Relaxed structures: ThFe2CSi

Films of ThFe2CSi with (100) faces were cut to different thicknesses. Each has the bulk's composition, and bare surfaces. Indices refer to the conventional cell of the ordered crystal (Cmcm). The in-plane lattice was held at the bulk's, and all atoms relaxed.

ThFe2CSi (Cmcm), relaxed in PBEsol:
{"group": "Cmcm", "cell": {"a": 3.867, "b": 10.57, "c": 6.693}, "sites": [["C", "4b", 0, 0.5, 0], ["Fe", "8f", 0, 0.3362, 0.0609], ["Si", "4c", 0, 0.2237, 0.75], ["Th", "4c", 0, 0.0595, 0.25]]}

The (100) surface of ThFe2CSi (Cmcm), 3.9 Å film, relaxed in PBEsol:
20
Lattice="10.5696 0 0 0 6.6928 0 0 0 14.9332" pbc="T T F"
Si 7.771 1.673 6.309
Si 2.799 5.02 6.309
C 0 0 6.53
C 0 3.346 6.53
Th 4.594 1.673 6.626
Th 5.976 5.02 6.626
Fe 1.661 0.342 6.878
Fe 1.661 3.005 6.878
Fe 8.909 3.688 6.878
Fe 8.909 6.351 6.878
Fe 6.946 0.342 8.055
Fe 6.946 3.005 8.055
Fe 3.624 3.688 8.055
Fe 3.624 6.351 8.055
Th 9.879 1.673 8.308
Th 0.691 5.02 8.308
C 5.285 0 8.403
C 5.285 3.346 8.403
Si 2.486 1.673 8.624
Si 8.084 5.02 8.624

The (100) surface of ThFe2CSi (Cmcm), 5.8 Å film, spin-polarized, relaxed in PBEsol:
30
Lattice="10.5696 0 0 0 6.6928 0 0 0 16.8665" pbc="T T F"
C 0 0 6.465
Si 7.617 1.673 6.527
C 0 3.346 6.465
Si 2.952 5.02 6.527
Fe 1.692 0.403 6.63
Th 4.559 1.673 6.602
Fe 1.692 2.943 6.63
Fe 8.877 3.75 6.63
Th 6.011 5.02 6.602
Fe 8.877 6.289 6.63
C 5.285 0 8.433
Fe 7.018 0.359 8.433
Si 2.306 1.673 8.433
Th 9.921 1.673 8.433
Fe 7.018 2.987 8.433
C 5.285 3.346 8.433
Fe 3.551 3.705 8.433
Th 0.649 5.02 8.433
Si 8.264 5.02 8.433
Fe 3.551 6.334 8.433
Fe 1.692 0.403 10.236
Fe 1.692 2.943 10.236
Fe 8.877 3.75 10.236
Fe 8.877 6.289 10.236
Th 4.559 1.673 10.265
Si 7.617 1.673 10.339
Si 2.952 5.02 10.339
Th 6.011 5.02 10.265
C 0 0 10.402
C 0 3.346 10.402

The (100) surface of ThFe2CSi (Cmcm), 7.7 Å film, spin-polarized, relaxed in PBEsol:
40
Lattice="10.5696 0 0 0 6.6928 0 0 0 18.7997" pbc="T T F"
C 0 0 6.462
Si 7.585 1.673 6.495
C 0 3.346 6.462
Si 2.984 5.02 6.495
Th 4.528 1.673 6.588
Th 6.042 5.02 6.588
Fe 1.688 0.44 6.679
Fe 1.688 2.907 6.679
Fe 8.882 3.786 6.679
Fe 8.882 6.253 6.679
C 5.285 0 8.375
Fe 7.02 0.359 8.377
Th 9.95 1.673 8.377
Fe 7.02 2.988 8.377
C 5.285 3.346 8.375
Fe 3.55 3.705 8.377
Th 0.62 5.02 8.377
Fe 3.55 6.334 8.377
Si 2.35 1.673 8.572
Si 8.22 5.02 8.572
Si 7.635 1.673 10.228
Si 2.935 5.02 10.228
C 0 0 10.425
Fe 1.735 0.359 10.422
Th 4.665 1.673 10.423
Fe 1.735 2.988 10.422
C 0 3.346 10.425
Fe 8.835 3.705 10.422
Th 5.905 5.02 10.423
Fe 8.835 6.334 10.422
Fe 6.973 0.44 12.121
Fe 6.973 2.907 12.121
Fe 3.597 3.786 12.121
Fe 3.597 6.253 12.121
Th 9.812 1.673 12.211
Th 0.757 5.02 12.211
C 5.285 0 12.337
Si 2.301 1.673 12.305
C 5.285 3.346 12.337
Si 8.269 5.02 12.305
